Cubic KNaRbIrH6 from first principles

This crystal was built from Cs2RbIrH6 (Fm-3m) by replacing 50% of the Cs by K in an ordered pattern, then replacing Cs by Na.

Our DFT code relaxed the cell in r2SCAN, with our DFT code's soft PAW datasets, plane waves to 500 eV, Gaussian smearing of 0.02 eV. A copy was also relaxed with the hybrid HSE06 (our DFT code) and PBEsol (VASP).

Computing times, on virtual CPUs of a shared Intel Xeon server
Method | k-points | One run
r2SCAN (our DFT code) | 5×5×5 | 54 s on 1 CPU
PBEsol (VASP) | 5×5×5 | not given
r2SCAN+SOC (our DFT code) | 5×5×5 | 96 s on 1 CPU
MS1 (VASP) | 5×5×5 | not given
B1WC (VASP) | 3×3×3 | not given
HSE06 (our DFT code) | 3×3×3 | 2.2 min on 1 CPU
RPA@r2SCAN (VASP) | n/a | not given
One run is the wall time to compute the 10-atom cell from scratch, at fixed geometry with those k-points, plus any analysis of its bands, orbitals and charges, which differs between methods. Semilocal runs correct the energies, forces and stresses of B1WC (VASP) and HSE06 (our DFT code) for a coarse k-mesh, and a single run's time leaves them out. The RPA's time for a cell covers about twenty starts of its program, on the primitive cell and several k-meshes, which count as one run.

A machine-learned potential finds that this structure, once disturbed, distorts and gains at least 38 meV per atom. Spin-orbit coupling is left out of the properties listed below, though the crystal holds Ir. The HSE06 k-mesh is coarse, which can put its gap about 0.05 eV off.

Property | Method and value
Band gap (eV) | r2SCAN gives 4.02, HSE06 gives 4.91, PBEsol gives 3.50
Formation energy (eV/atom) | r2SCAN gives −0.389, HSE06 gives −0.372, PBEsol gives −0.337
Volume per atom (Å³) | r2SCAN gives 14.54, HSE06 gives 14.66, PBEsol gives 14.28
Mean static permittivity | r2SCAN gives 18.8, PBEsol gives 19.5

In r2SCAN the gap is direct; the valence edge is mainly Ir d; the conduction edge is mainly Rb s and Ir d. In our DFT code, PBEsol gives a mean static permittivity of 17.3 (while in VASP it gives 19.5). Local-orbital LDA in the program SIESTA disagrees on the formation energy, giving −0.524 eV/atom.

At 0 K, r2SCAN finds it unstable, with imaginary vibration at the zone centre (down to 299i cm⁻¹). The RPA's numerical error is about 5 meV per atom in a crystal with a clear gap and 15 in one without, or at times three times that, so it doesn't resolve smaller differences. In RPA@r2SCAN (VASP), at the r2SCAN geometry, this crystal's formation energy from the elements is −0.313 eV/atom.

The crystal is cubic (F-43m). Its primitive cell in extended XYZ format, in Å:
10
Lattice="0 4.1737 4.1737 4.1737 0 4.1737 4.1737 4.1737 0" pbc="T T T"
H 2.515 4.174 4.174
H 5.832 4.174 4.174
H 4.174 2.515 4.174
H 4.174 5.832 4.174
H 4.174 4.174 2.515
H 4.174 4.174 5.832
Rb 0 0 0
K 2.087 2.087 2.087
Na 6.26 6.26 6.26
Ir 4.174 4.174 4.174